Pt6AgIn (P4/mmm)

The starting structure is that of Pt3Ag (Pm-3m), with half of the Ag replaced by In in one ordered arrangement.

Method
r2SCAN: meta-GGA DFT (VASP), gave the structure
PBEsol: plane-wave DFT (GPAW), relaxed for itself
MACE-MPA-0: machine-learned potential, relaxed for itself

Computing times, on virtual CPUs of a shared Intel Xeon server
Method | k-points | One run
r2SCAN (VASP) | 10×10×5 | not given
r2SCAN (GPAW) | 10×10×5 | 4.4 min on 8 CPUs
PBEsol (GPAW) | 10×10×5 | 2.2 min on 4 CPUs
SCAN (VASP) | 10×10×5 | not given
MACE-MPA-0 | n/a | under 1 s on 1 CPU
One run is the wall time to compute the 8-atom cell from scratch, at fixed geometry with those k-points, plus any analysis of its bands, orbitals and charges, which differs between methods.

The density of states is a broadened average over interpolated bands, and can be 20% or more from the value at the Fermi level itself.

Structure
The crystal is tetragonal (P4/mmm). Its primitive cell in fractional coordinates:
a, b, c = 4.007, 4.007, 7.95 Å; α, β, γ = 90°, 90°, 90°
Ag 0 0 0.5
In 0 0 0
Pt 0.5 0.5 0
Pt 0.5 0 0.2509
Pt 0 0.5 0.2509
Pt 0.5 0.5 0.5
Pt 0.5 0 0.7491
Pt 0 0.5 0.7491

Properties
Property | r2SCAN | PBEsol | MACE-MPA-0
Formation energy (eV/atom) | −0.199 | −0.163 | −0.156
Volume per atom (Å³) | 15.96 | 15.62 | 16.29
Bulk modulus (GPa) | n/a | n/a | 182
Density of states at E_F (states/eV per atom) | 0.86 | 0.88 | n/a

It has no band gap in r2SCAN, and the states at the Fermi level are mainly Pt d.

Stability
At 0 K, MACE-MPA-0 finds no imaginary vibration in a supercell of 32 atoms.